Relaxed structures: Cs2SeCl4Br2

Biaxial strain was applied to Cs2SeCl4Br2 in the (001) plane. Positive strain is tensile. Indices refer to the conventional cell of the ordered crystal (I4/mmm). The atoms and the rest of the lattice relaxed, so that the only stress is the imposed one.

Cs2SeCl4Br2 (I4/mmm), -3% biaxial strain in the (001) plane, relaxed in r2SCAN:
{"group": "I4/mmm", "cell": {"a": 7.343, "c": 10.602}, "sites": [["Br", "4e", 0, 0, 0.2445], ["Cl", "8h", 0.2333, 0.2333, 0], ["Cs", "4d", 0, 0.5, 0.25], ["Se", "2a", 0, 0, 0]]}

Cs2SeCl4Br2 (I4/mmm), -3% biaxial strain in the (001) plane, relaxed in PBEsol:
{"group": "I4/mmm", "cell": {"a": 7.23, "c": 10.433}, "sites": [["Br", "4e", 0, 0, 0.2466], ["Cl", "8h", 0.2355, 0.2355, 0], ["Cs", "4d", 0, 0.5, 0.25], ["Se", "2a", 0, 0, 0]]}

Cs2SeCl4Br2 (I4/mmm), -1.5% biaxial strain in the (001) plane, relaxed in r2SCAN:
{"group": "I4/mmm", "cell": {"a": 7.456, "c": 10.456}, "sites": [["Br", "4e", 0, 0, 0.2478], ["Cl", "8h", 0.23, 0.23, 0], ["Cs", "4d", 0, 0.5, 0.25], ["Se", "2a", 0, 0, 0]]}

Cs2SeCl4Br2 (I4/mmm), -1.5% biaxial strain in the (001) plane, relaxed in PBEsol:
{"group": "I4/mmm", "cell": {"a": 7.342, "c": 10.293}, "sites": [["Br", "4e", 0, 0, 0.2498], ["Cl", "8h", 0.2321, 0.2321, 0], ["Cs", "4d", 0, 0.5, 0.25], ["Se", "2a", 0, 0, 0]]}

Cs2SeCl4Br2 (I4/mmm), +1.5% biaxial strain in the (001) plane, relaxed in r2SCAN:
{"group": "I4/mmm", "cell": {"a": 7.683, "c": 10.141}, "sites": [["Br", "4e", 0, 0, 0.2553], ["Cl", "8h", 0.2236, 0.2236, 0], ["Cs", "4d", 0, 0.5, 0.25], ["Se", "2a", 0, 0, 0]]}

Cs2SeCl4Br2 (I4/mmm), +1.5% biaxial strain in the (001) plane, relaxed in PBEsol:
{"group": "I4/mmm", "cell": {"a": 7.566, "c": 9.993}, "sites": [["Br", "4e", 0, 0, 0.2571], ["Cl", "8h", 0.2256, 0.2256, 0], ["Cs", "4d", 0, 0.5, 0.25], ["Se", "2a", 0, 0, 0]]}

Cs2SeCl4Br2 (I4/mmm), +3% biaxial strain in the (001) plane, relaxed in r2SCAN:
{"group": "I4/mmm", "cell": {"a": 7.797, "c": 9.971}, "sites": [["Br", "4e", 0, 0, 0.2596], ["Cl", "8h", 0.2205, 0.2205, 0], ["Cs", "4d", 0, 0.5, 0.25], ["Se", "2a", 0, 0, 0]]}

Cs2SeCl4Br2 (I4/mmm), +3% biaxial strain in the (001) plane, relaxed in PBEsol:
{"group": "I4/mmm", "cell": {"a": 7.677, "c": 9.832}, "sites": [["Br", "4e", 0, 0, 0.2612], ["Cl", "8h", 0.2225, 0.2225, 0], ["Cs", "4d", 0, 0.5, 0.25], ["Se", "2a", 0, 0, 0]]}

Cs2SeCl4Br2 (I4/mmm), +3% biaxial strain in the (001) plane, other dimensions held, relaxed in r2SCAN:
{"group": "I4/mmm", "cell": {"a": 7.797, "c": 10.303}, "sites": [["Br", "4e", 0, 0, 0.2517], ["Cl", "8h", 0.2206, 0.2206, 0], ["Cs", "4d", 0, 0.5, 0.25], ["Se", "2a", 0, 0, 0]]}

Cs2SeCl4Br2 (I4/mmm), +3% biaxial strain in the (001) plane, other dimensions held, relaxed in PBEsol:
{"group": "I4/mmm", "cell": {"a": 7.677, "c": 10.147}, "sites": [["Br", "4e", 0, 0, 0.2535], ["Cl", "8h", 0.2225, 0.2225, 0], ["Cs", "4d", 0, 0.5, 0.25], ["Se", "2a", 0, 0, 0]]}
